Relaxed structures: Sb

In pure Sb, one Sb atom in 32 was replaced by Ga, As or Pb. All runs used one cell of 32 atoms, in which the atoms and the lattice relaxed.

Ga substituting for Sb in Sb (R-3m), 1 in 32, relaxed in PBE (VASP):
{"group": "R3m", "cell": {"a": 17.353, "c": 11.581}, "sites": [["Ga", "3a", 0, 0, 0.269], ["Sb", "3a", 0, 0, 0.733], ["Sb", "9b", 0.0799, 0.1597, 0.3927], ["Sb", "9b", 0.0833, 0.1667, 0.9338], ["Sb", "9b", 0.1638, 0.0819, 0.07], ["Sb", "9b", 0.1668, 0.0834, 0.5997], ["Sb", "9b", 0.1668, 0.3337, 0.0672], ["Sb", "9b", 0.1672, 0.3344, 0.5997], ["Sb", "18c", 0.0006, 0.2502, 0.7335], ["Sb", "18c", 0.0011, 0.2498, 0.2679]]}

Pb substituting for Sb in Sb (R-3m), 1 in 32, relaxed in PBE (VASP):
{"group": "R3m", "cell": {"a": 17.465, "c": 11.606}, "sites": [["Pb", "3a", 0, 0, 0.2568], ["Sb", "3a", 0, 0, 0.7328], ["Sb", "9b", 0.002, 0.501, 0.2641], ["Sb", "9b", 0.0836, 0.1671, 0.9341], ["Sb", "9b", 0.0841, 0.1681, 0.4015], ["Sb", "9b", 0.1664, 0.0832, 0.6008], ["Sb", "9b", 0.1668, 0.3336, 0.0667], ["Sb", "9b", 0.1683, 0.0842, 0.0643], ["Sb", "18c", 0.0009, 0.2498, 0.7331], ["Sb", "18c", 0.001, 0.2504, 0.2696]]}
